Relaxed structures: Y2RuCoSi2

One point defect at a time was put into Y2RuCoSi2: Co-on-Y antisite; Ru vacancy. The perfect cell has 24 atoms. Its lattice was held, and the atoms relaxed.

Y2RuCoSi2 (P-4m2), relaxed in PBEsol:
{"group": "P-4m2", "cell": {"a": 4.015, "c": 6.6}, "sites": [["Co", "1a", 0, 0, 0], ["Ru", "1b", 0.5, 0.5, 0], ["Si", "2g", 0, 0.5, 0.8094], ["Y", "2g", 0, 0.5, 0.3234]]}

A neutral Co-on-Y antisite in Y2RuCoSi2 (P-4m2), 24-atom cell, spin-polarized, relaxed in PBEsol:
24
Lattice="0 8.0301 0 -8.0301 0 0 4.0151 4.0151 6.6001" pbc="T T T"
Co 0 0.056 0.012
Ru -6.085 2.008 0.004
Ru -1.945 2.008 0.004
Co -4.015 4.012 0.029
Co 0 3.959 0.012
Ru -6.027 6.023 0.043
Ru -2.003 6.023 0.043
Co -4.015 8.033 0.029
Si -6.078 3.969 1.297
Si -1.953 3.969 1.297
Si -6.078 8.076 1.297
Si -1.953 8.076 1.297
Co 0 2.008 1.803
Y -4.015 2.008 2.107
Y -4.015 6.023 2.138
Y 0 6.023 2.136
Y -1.964 3.988 4.452
Y 1.964 3.988 4.452
Y -1.964 8.057 4.452
Y 1.964 8.057 4.452
Si -4.015 6.023 5.253
Si 0 6.023 5.386
Si -4.015 10.038 5.389
Si 0 10.038 5.421

A neutral Ru vacancy in Y2RuCoSi2 (P-4m2), 24-atom cell, relaxed in PBEsol:
{"group": "I-4m2", "cell": {"a": 8.03, "c": 13.2}, "sites": [["Co", "8g", 0.2465, 0.2465, 0.5], ["Ru", "2b", 0, 0, 0.5], ["Ru", "4f", 0, 0.5, 0.0008], ["Si", "8i", 0, 0.2382, 0.0834], ["Si", "8i", 0, 0.249, 0.5974], ["Y", "8i", 0, 0.2445, 0.8427], ["Y", "8i", 0, 0.2512, 0.3377]]}
